Monoclinic BaSrMgGa2Sb4 from first principles

This crystal was modelled from Sr2MgGa2As4 (C2/m) by replacing 50% of the Sr by Ba in an ordered pattern, then replacing As by Sb.

VASP relaxed the cell in r2SCAN, with PBE PAW potentials (Mg, Ga_d, Sr_sv, Sb, Ba_sv_GW), a 520 eV cutoff, Gaussian smearing of 0.1 eV. A copy was also relaxed with PBEsol (VASP) and the machine-learned potential SevenNet-l3i5.

Computing times, on virtual CPUs of a shared Intel Xeon server
Method | k-points | One run
r2SCAN (VASP) | 7×5×7 | 4.7 min on 6 CPUs
PBEsol (VASP) | 7×5×7 | 2.9 min on 4 CPUs
mBEEF (VASP) | 7×5×7 | 16 min on 4 CPUs
HSE06 (VASP) | 4×3×4 | 17 min on 16 CPUs
SevenNet-l3i5 | n/a | under 1 s on 1 CPU
One run is the wall time to compute the 9-atom cell from scratch, at fixed geometry with those k-points, plus any analysis of its bands, orbitals and charges, which differs between methods.

The cell's proportions changed by 24% as it relaxed. A machine-learned potential finds that this structure, once disturbed, distorts and gains at least 5 meV per atom. In a related crystal, the density of states at E_F still moved on a denser k-mesh. The density of states is a broadened average over interpolated bands, and can be 20% or more from the value at the Fermi level itself.

The crystal is monoclinic (Cm). Its primitive cell in extended XYZ format, in Å:
9
Lattice="0 4.8456 0 -2.5827 0 6.529 8.3189 -2.4228 0.0268" pbc="T T T"
Mg 5.709 2.423 6.554
Ga 5.485 0 0.08
Ga 0.277 2.423 6.469
Sb 2.912 0 1.233
Sb 2.899 2.423 5.315
Sb 7.646 0 1.702
Sb 6.355 0 4.884
Ba 0.678 0 3.922
Sr 5.04 2.423 2.647

At 0 K, SevenNet-l3i5 finds a vibration that is very soft or unstable.

Method | Formation energy (eV/atom) | Volume per atom (Å³) | Bulk modulus (GPa) | Density of states at E_F (states/eV per atom)
r2SCAN | −0.688 | 29.28 | n/a | 0.17
PBEsol | −0.600 | 28.04 | n/a | 0.20
SevenNet-l3i5 | −0.578 | 29.82 | 30 | n/a

It has no band gap in r2SCAN.